Relaxed structures: HfN

Films of HfN with (001) faces were cut to different thicknesses. Each has the bulk's composition, and bare surfaces. The in-plane lattice was held at the bulk's, and all atoms relaxed.

The (001) surface of HfN (Fm-3m), 6.7 Å film, relaxed in r2SCAN (VASP):
6
Lattice="3.1899 0 0 0 3.1899 0 0 0 17.4968" pbc="T T F"
N 0 0 6.392
Hf 1.595 1.595 6.629
Hf 0 0 8.748
N 1.595 1.595 8.748
Hf 1.595 1.595 10.868
N 0 0 11.105

The (001) surface of HfN (Fm-3m), 9.0 Å film, relaxed in r2SCAN (VASP):
8
Lattice="3.1899 0 0 0 3.1899 0 0 0 19.7451" pbc="T T F"
N 0 0 6.445
Hf 1.595 1.595 6.59
N 1.595 1.595 8.703
Hf 0 0 8.779
N 0 0 11.042
Hf 1.595 1.595 10.967
Hf 0 0 13.155
N 1.595 1.595 13.3

The (001) surface of HfN (Fm-3m), 11.2 Å film, relaxed in r2SCAN (VASP):
10
Lattice="3.1899 0 0 0 3.1899 0 0 0 21.9935" pbc="T T F"
N 0 0 6.409
Hf 1.595 1.595 6.609
Hf 0 0 8.738
N 1.595 1.595 8.756
N 0 0 10.997
Hf 1.595 1.595 10.997
N 1.595 1.595 13.238
Hf 0 0 13.255
Hf 1.595 1.595 15.384
N 0 0 15.585

The (001) surface of HfN (Fm-3m), 13.5 Å film, relaxed in r2SCAN (VASP):
12
Lattice="3.1899 0 0 0 3.1899 0 0 0 24.2419" pbc="T T F"
N 0 0 6.398
Hf 1.595 1.595 6.599
N 1.595 1.595 8.704
Hf 0 0 8.756
Hf 1.595 1.595 10.93
N 0 0 11.056
N 1.595 1.595 13.185
Hf 0 0 13.312
N 0 0 15.538
Hf 1.595 1.595 15.486
Hf 0 0 17.643
N 1.595 1.595 17.844
